Relaxed structures: SrMnP

One point defect at a time was put into SrMnP: P-on-Mn antisite; Sr vacancy; O interstitial. The perfect cell has 24 atoms. Its lattice was held, and the atoms relaxed.

A neutral P-on-Mn antisite in SrMnP (P4/nmm), 24-atom cell, spin-polarized, relaxed in PBEsol (doubtful):
{"group": "I-4m2", "cell": {"a": 7.485, "c": 18.372}, "sites": [["Mn", "2b", 0, 0, 0.5], ["Mn", "4f", 0, 0.5, 0.0073], ["Mn", "8g", 0.226, 0.226, 0], ["P", "2a", 0, 0, 0], ["P", "8i", 0, 0.2551, 0.5628], ["P", "8i", 0, 0.2713, 0.0837], ["Sr", "8i", 0, 0.2339, 0.3477], ["Sr", "8i", 0, 0.2562, 0.8491]]}

A neutral Sr vacancy in SrMnP (P4/nmm), 24-atom cell, spin-polarized, relaxed in PBEsol:
{"group": "I4mm", "cell": {"a": 7.485, "c": 18.372}, "sites": [["Mn", "8d", 0, 0.2487, 0.4993], ["Mn", "8d", 0, 0.2504, 0.0003], ["P", "2a", 0, 0, 0.428], ["P", "2a", 0, 0, 0.9312], ["P", "4b", 0, 0.5, 0.4302], ["P", "8c", 0.2498, 0.2498, 0.0702], ["Sr", "2a", 0, 0, 0.6503], ["Sr", "4b", 0, 0.5, 0.1513], ["Sr", "8c", 0.2485, 0.2485, 0.8492]]}

A neutral O interstitial in SrMnP (P4/nmm), 24-atom cell, spin-polarized, relaxed in PBEsol:
{"group": "I-4m2", "cell": {"a": 7.485, "c": 18.372}, "sites": [["Mn", "2a", 0, 0, 0], ["Mn", "2b", 0, 0, 0.5], ["Mn", "4f", 0, 0.5, 0.0004], ["Mn", "8g", 0.2492, 0.2492, 0.5], ["O", "2d", 0, 0.5, 0.75], ["P", "8i", 0, 0.2467, 0.4294], ["P", "8i", 0, 0.2488, 0.9301], ["Sr", "8i", 0, 0.2526, 0.149], ["Sr", "8i", 0, 0.2661, 0.6619]]}
